Computed properties of Zr5W (C2/m)

This crystal was derived from Ta5Mo (C2/m) by replacing Mo by W, then replacing Ta by Zr.

How was it computed?
Structure relaxed by r2SCAN in our DFT code. Relaxed separately: PBEsol (our DFT code) and the machine-learned potential PET-MAD-S 1.6.

Computing times, on virtual CPUs of a shared AMD EPYC server
Method | k-points | One run
r2SCAN (our DFT code) | 13×13×6 | 2.6 min on 1 CPU
PBEsol (our DFT code) | 13×13×6 | 93 s on 1 CPU
OFR2 (VASP) | 13×13×6 | not given
PET-MAD-S 1.6 | n/a | under 1 s on 1 CPU
One run is the wall time to compute the 6-atom cell from scratch, at fixed geometry with those k-points, plus any analysis of its bands, orbitals and charges, which differs between methods.

The density of states is a broadened average over interpolated bands, and can be 20% or more from the value at the Fermi level itself.

Where are the atoms?
The crystal is monoclinic (C2/m). Its primitive cell in POSCAR format:
Zr5W
1.0
5.5689 -1.7149 -0.149
5.5689 1.7149 -0.1491
-2.359 0.0001 6.9369
W Zr
1 5
Direct
0 0 0.5
0 0 0
0.3371 0.3371 0.1935
0.6629 0.6629 0.8065
0.3524 0.3524 0.6435
0.6476 0.6476 0.3565

What does the calculation predict?
Property | Method and value
Formation energy (eV/atom) | r2SCAN gives 0.087, PBEsol gives 0.058, PET-MAD-S 1.6 gives 0.087
Volume per atom (Å³) | r2SCAN gives 21.88, PBEsol gives 20.90, PET-MAD-S 1.6 gives 22.10
Bulk modulus (GPa) | PBEsol gives 105, PET-MAD-S 1.6 gives 84
Density of states at E_F (states/eV per atom) | r2SCAN gives 1.25, PBEsol gives 1.32
Shear modulus (GPa) | PBEsol gives 41, PET-MAD-S 1.6 gives 30
Debye temperature from elasticity (K) | PBEsol gives 266, PET-MAD-S 1.6 gives 231

It has no band gap in r2SCAN, and the states at the Fermi level are mainly Zr d. The force field EAM has no result, as it relaxes the crystal to another structure.

What is known of its stability?
At 0 K, r2SCAN finds it unstable, with imaginary vibration at the zone centre (down to 41i cm⁻¹). In r2SCAN it is unstable against its elements.